Monoclinic Cd2MnI2Cl4 from first principles

This crystal was derived from Ca2MnI6 (P-31m) by replacing Ca by Cd, then replacing 66.7% of the I by Cl in an ordered pattern.

Our DFT code relaxed the cell in r2SCAN+rVV10, with our DFT code's soft PAW datasets, plane waves to 500 eV, Gaussian smearing of 0.02 eV. That geometry also served for the hybrid HSE06 (VASP). A copy was also relaxed with rVV10 (our DFT code).

Computing times, on virtual CPUs of a shared AMD EPYC server
Method | k-points | One run
r2SCAN+rVV10 (our DFT code) | 4×4×4 | 60 s on 2 CPUs
r2SCAN+rVV10 (VASP) | 4×4×4 | not given
rVV10 (our DFT code) | 4×4×4 | 94 s on 1 CPU
MS2 (VASP) | 4×4×4 | not given
r2SCAN+SOC (VASP) | 4×4×4 | not given
HSE06 (VASP) | 2×2×2 | not given
DSH (VASP) | 2×2×2 | not given
PBEsol+DMFT (w2dynamics) | 6×6×6 | not given
One run is the wall time to compute the 9-atom cell from scratch, at fixed geometry with those k-points, plus any analysis of its bands, orbitals and charges, which differs between methods. One run of DSH (VASP) leaves out the run for its permittivity. DMFT's k-points and times are for primitive cells, which can have fewer atoms, and one run covers its bands and all the iterations of its loop.

Spin-orbit coupling is left out of the properties listed below, though the crystal holds I. The formation energy's elemental references include the I2 molecule and antiferromagnetic fcc Mn. Bulk Cd2MnI2Cl4 was computed with parallel spins. At its relaxed geometry under rVV10, the lower of two antiparallel starts ends within 15 meV per magnetic atom, so the true order is left open.

The crystal is monoclinic, C2/m (No. 12), with a = 6.835 Å, b = 11.579 Å, c = 6.607 Å, β = 97.1°. Its sites are Cd 4g (0, 0.3315, 0); Mn 2a (0, 0, 0); I 4i (0.702, 0, 0.280); Cl 8j (0.184, 0.1595, 0.207).

At 0 K, r2SCAN+rVV10 finds no imaginary vibration at the zone centre. Its r2SCAN+rVV10 energy of mixing from Cd2MnI6 and Cd2MnCl6 in the P-31m structure is +9 meV/atom.

Property | Method and value
Band gap (eV) | r2SCAN+rVV10 gives 2.69, HSE06 gives 3.69, rVV10 gives 1.47
Formation energy (eV/atom) | r2SCAN+rVV10 gives −1.337, rVV10 gives −1.116
Spin moment per atom (μB) | r2SCAN+rVV10 gives 0.56, HSE06 gives 0.56, rVV10 gives 0.56
Volume per atom (Å³) | r2SCAN+rVV10 gives 28.82, rVV10 gives 29.16

In r2SCAN+rVV10 the valence edge is mainly I p and Mn d; the conduction edge is mainly Cd s and Mn d. The hybrid DSH in the program VASP disagrees on the band gap, giving 4.73 eV. Dynamical mean-field theory (PBEsol+DMFT in w2dynamics; U = 6.8 eV and J = 0.76 eV on Mn d; a static U of 4 eV on Cl p and 3 eV on I p) describes the paramagnet at 600 K. Such results depend on U and J, and a gap is typically 0.6 eV off. The paramagnet is an insulator, whose states are 27% Mn d just below the gap and 1% just above. It has a gap of about 3.3 eV and unscreened d moments of up to 4.9 μB.